PbCd6ZnSe8 (Pm)

The starting structure is that of CdSe (P6_3mc), with 1/8 of the Cd replaced by Pb and 1/8 of the Cd replaced by Zn in one ordered arrangement.

Method
VASP relaxed the cell in PBEsol, with PBE PAW potentials (Zn, Se, Cd, Pb_d), a 450 eV cutoff, Gaussian smearing of 0.02 eV. That geometry also served for the hybrid HSE06@PBE (GPAW). A copy was also relaxed with the machine-learned potential SevenNet-l3i5.

Computing times, on virtual CPUs of a shared server
Method | k-points | One run
PBEsol (VASP) | 4×7×2 | not given
GLLB-SC (GPAW) | 4×7×2 | 3.8 min on 4 CPUs
HSE06@PBE (GPAW) | 2×4×1 | 3.1 min on 4 CPUs
SevenNet-l3i5 | n/a | under 1 s on 1 CPU
One run is the wall time to compute the 16-atom cell from scratch, at fixed geometry with those k-points, plus any analysis of its bands, orbitals and charges, which differs between methods.

Spin-orbit coupling is left out of the properties listed below, though the crystal holds Pb. In PBEsol, the valence edge lies off the points of symmetry and was only roughly located, which at times puts the hole mass 10% or more off.

Structure
The crystal is monoclinic (Pm). Its primitive cell in POSCAR format:
PbCd6ZnSe8
1.0
7.3148 0 0.3459
0 4.264 0
0.6529 0 14.3381
Zn Se Cd Pb
1 8 6 1
Direct
0.3 0 0.491
0.1616 0.5 0.4402
0.3517 0 0.1844
0.2378 0.5 0.9223
0.2642 0 0.6605
0.6309 0 0.4394
0.8569 0.5 0.1965
0.7488 0 0.9502
0.7908 0.5 0.6837
0.1828 0.5 0.2566
0.1228 0.5 0.7457
0.3917 0 0.9997
0.6718 0 0.2537
0.8044 0.5 0.4973
0.9017 0.5 0.0131
0.5822 0 0.7692

Properties
Property | Method and value
Band gap (eV) | PBEsol gives 0.63, HSE06@PBE gives 1.30
Formation energy (eV/atom) | PBEsol gives −0.516, SevenNet-l3i5 gives −0.593
Volume per atom (Å³) | PBEsol gives 27.89, SevenNet-l3i5 gives 30.07
Bulk modulus (GPa) | SevenNet-l3i5 gives 40
Harmonic-mean electron mass (m_e) | PBEsol gives 0.205
Harmonic-mean hole mass (m_e) | PBEsol gives 0.81

In PBEsol the gap is indirect; the valence edge is mainly Se p.

Stability
At 0 K, SevenNet-l3i5 finds no imaginary vibration in a supercell of 32 atoms.